Relaxed structures: CaAg6Ga4

In CaAg6Ga4, one Ga atom in 12 (9-fold site) was replaced by Ge, Cd or Sn. All runs used one cell of 33 atoms, in which the atoms and the lattice relaxed.

CaAg6Ga4 (P-6m2), relaxed in r2SCAN+D3(BJ)-ATM:
{"group": "P-6m2", "cell": {"a": 7.386, "c": 4.291}, "sites": [["Ag", "3j", 0.0729, 0.5365, 0], ["Ag", "3k", 0.4056, 0.2028, 0.5], ["Ca", "1a", 0, 0, 0], ["Ga", "1e", "2/3", "1/3", 0], ["Ga", "3k", 0.2003, 0.4006, 0.5]]}

CaAg6Ga4 (P-6m2), relaxed in HSE06:
{"group": "P-6m2", "cell": {"a": 7.464, "c": 4.362}, "sites": [["Ag", "3j", 0.0731, 0.5365, 0], ["Ag", "3k", 0.4065, 0.2033, 0.5], ["Ca", "1a", 0, 0, 0], ["Ga", "1e", "2/3", "1/3", 0], ["Ga", "3k", 0.2016, 0.4033, 0.5]]}

Ge substituting for Ga (9-fold site) in CaAg6Ga4 (P-6m2), 1 in 12, relaxed in r2SCAN:
{"group": "R32", "cell": {"a": 12.864, "c": 12.947}, "sites": [["Ag", "9d", 0, 0.7961, 0], ["Ag", "9e", 0, 0.1301, 0.5], ["Ag", "18f", 0.0005, 0.7968, 0.6676], ["Ag", "18f", 0.0009, 0.1312, 0.1692], ["Ca", "9d", 0, 0.3339, 0], ["Ga", "6c", 0, 0, 0.3346], ["Ga", "9e", 0, 0.5325, 0.5], ["Ga", "18f", 0.0011, 0.5345, 0.1667], ["Ge", "3a", 0, 0, 0]]}

Ge substituting for Ga (9-fold site) in CaAg6Ga4 (P-6m2), 1 in 12, relaxed in PBEsol:
{"group": "R32", "cell": {"a": 12.774, "c": 12.767}, "sites": [["Ag", "9d", 0, 0.7961, 0], ["Ag", "9e", 0, 0.1299, 0.5], ["Ag", "18f", 0.0004, 0.7965, 0.6675], ["Ag", "18f", 0.0008, 0.1308, 0.1687], ["Ca", "9d", 0, 0.3339, 0], ["Ga", "6c", 0, 0, 0.3344], ["Ga", "9e", 0, 0.5311, 0.5], ["Ga", "18f", 0.001, 0.5329, 0.1667], ["Ge", "3a", 0, 0, 0]]}

Ge substituting for Ga (9-fold site) in CaAg6Ga4 (P-6m2), 1 in 12, relaxed in HSE06:
{"group": "R32", "cell": {"a": 12.945, "c": 13.073}, "sites": [["Ag", "9d", 0, 0.7967, 0], ["Ag", "9e", 0, 0.1298, 0.5], ["Ag", "18f", 0.0008, 0.7969, 0.6677], ["Ag", "18f", 0.001, 0.1309, 0.1684], ["Ca", "9d", 0, 0.3341, 0], ["Ga", "6c", 0, 0, 0.3344], ["Ga", "9e", 0, 0.5334, 0.5], ["Ga", "18f", 0.0012, 0.5356, 0.1666], ["Ge", "3a", 0, 0, 0]]}

Cd substituting for Ga (9-fold site) in CaAg6Ga4 (P-6m2), 1 in 12, relaxed in r2SCAN:
{"group": "R32", "cell": {"a": 12.886, "c": 13.036}, "sites": [["Ag", "9d", 0, 0.7879, 0], ["Ag", "9e", 0, 0.1313, 0.5], ["Ag", "18f", 0.0018, 0.1327, 0.8245], ["Ag", "18f", 0.0039, 0.8004, 0.335], ["Ca", "9d", 0, 0.3296, 0], ["Cd", "3a", 0, 0, 0], ["Ga", "6c", 0, 0, 0.3371], ["Ga", "9e", 0, 0.5363, 0.5], ["Ga", "18f", 0.0013, 0.5335, 0.8329]]}

Cd substituting for Ga (9-fold site) in CaAg6Ga4 (P-6m2), 1 in 12, relaxed in PBEsol:
{"group": "R32", "cell": {"a": 12.81, "c": 12.818}, "sites": [["Ag", "9d", 0, 0.7885, 0], ["Ag", "9e", 0, 0.131, 0.5], ["Ag", "18f", 0.0014, 0.1322, 0.8247], ["Ag", "18f", 0.003, 0.7994, 0.3348], ["Ca", "9d", 0, 0.3296, 0], ["Cd", "3a", 0, 0, 0], ["Ga", "6c", 0, 0, 0.3369], ["Ga", "9e", 0, 0.5342, 0.5], ["Ga", "18f", 0.0011, 0.5317, 0.8331]]}

Cd substituting for Ga (9-fold site) in CaAg6Ga4 (P-6m2), 1 in 12, relaxed in HSE06:
{"group": "R32", "cell": {"a": 12.96, "c": 13.202}, "sites": [["Ag", "9d", 0, 0.788, 0], ["Ag", "9e", 0, 0.131, 0.5], ["Ag", "18f", 0.0014, 0.1323, 0.8244], ["Ag", "18f", 0.0038, 0.8004, 0.3349], ["Ca", "9d", 0, 0.3299, 0], ["Cd", "3a", 0, 0, 0], ["Ga", "6c", 0, 0, 0.3372], ["Ga", "9e", 0, 0.5371, 0.5], ["Ga", "18f", 0.0011, 0.5351, 0.8329]]}

Sn substituting for Ga (9-fold site) in CaAg6Ga4 (P-6m2), 1 in 12, relaxed in r2SCAN:
{"group": "R32", "cell": {"a": 12.918, "c": 13.042}, "sites": [["Ag", "9d", 0, 0.7874, 0], ["Ag", "9e", 0, 0.131, 0.5], ["Ag", "18f", 0.0005, 0.1323, 0.8221], ["Ag", "18f", 0.0025, 0.7992, 0.3339], ["Ca", "9d", 0, 0.3302, 0], ["Ga", "6c", 0, 0, 0.3383], ["Ga", "9e", 0, 0.5343, 0.5], ["Ga", "18f", 0.0003, 0.5335, 0.1667], ["Sn", "3a", 0, 0, 0]]}

Sn substituting for Ga (9-fold site) in CaAg6Ga4 (P-6m2), 1 in 12, relaxed in PBEsol:
{"group": "R32", "cell": {"a": 12.822, "c": 12.873}, "sites": [["Ag", "9d", 0, 0.7877, 0], ["Ag", "9e", 0, 0.1308, 0.5], ["Ag", "18f", 0.0006, 0.132, 0.8224], ["Ag", "18f", 0.0024, 0.7989, 0.334], ["Ca", "9d", 0, 0.3304, 0], ["Ga", "6c", 0, 0, 0.3383], ["Ga", "9e", 0, 0.5331, 0.5], ["Ga", "18f", 0.0002, 0.532, 0.1667], ["Sn", "3a", 0, 0, 0]]}

Sn substituting for Ga (9-fold site) in CaAg6Ga4 (P-6m2), 1 in 12, relaxed in r2SCAN+D3(BJ)-ATM:
{"group": "R32", "cell": {"a": 12.864, "c": 12.968}, "sites": [["Ag", "9d", 0, 0.7876, 0], ["Ag", "9e", 0, 0.1311, 0.5], ["Ag", "18f", 0.0004, 0.1325, 0.8224], ["Ag", "18f", 0.0026, 0.7993, 0.3339], ["Ca", "9d", 0, 0.3305, 0], ["Ga", "6c", 0, 0, 0.3382], ["Ga", "9e", 0, 0.5339, 0.5], ["Ga", "18f", 0.0004, 0.5333, 0.1668], ["Sn", "3a", 0, 0, 0]]}

Sn substituting for Ga (9-fold site) in CaAg6Ga4 (P-6m2), 1 in 12, relaxed in HSE06:
{"group": "R32", "cell": {"a": 13.0, "c": 13.166}, "sites": [["Ag", "9d", 0, 0.7882, 0], ["Ag", "9e", 0, 0.1306, 0.5], ["Ag", "18f", 0.0002, 0.1318, 0.8232], ["Ag", "18f", 0.0018, 0.7988, 0.3336], ["Ca", "9d", 0, 0.3304, 0], ["Ga", "6c", 0, 0, 0.338], ["Ga", "9e", 0, 0.5351, 0.5], ["Ga", "18f", 0.0005, 0.5348, 0.1663], ["Sn", "3a", 0, 0, 0]]}
